Relaxed structures: PtAu3

In PtAu3, one Pt atom in 8 was replaced by Ni or Zn. All runs used one cell of 32 atoms, in which the atoms and the lattice relaxed.

Ni substituting for Pt in PtAu3 (Pm-3m), 1 in 8, relaxed in PBEsol (VASP):
{"group": "Pm-3m", "cell": {"a": 8.053}, "sites": [["Au", "12i", 0, 0.2469, 0.2469], ["Au", "12j", 0.2495, 0.2495, 0.5], ["Ni", "1a", 0, 0, 0], ["Pt", "1b", 0.5, 0.5, 0.5], ["Pt", "3c", 0, 0.5, 0.5], ["Pt", "3d", 0, 0, 0.5]]}

Zn substituting for Pt in PtAu3 (Pm-3m), 1 in 8, relaxed in PBEsol (VASP):
{"group": "Pm-3m", "cell": {"a": 8.068}, "sites": [["Au", "12i", 0, 0.2485, 0.2485], ["Au", "12j", 0.25, 0.25, 0.5], ["Pt", "1b", 0.5, 0.5, 0.5], ["Pt", "3c", 0, 0.5, 0.5], ["Pt", "3d", 0, 0, 0.5], ["Zn", "1a", 0, 0, 0]]}
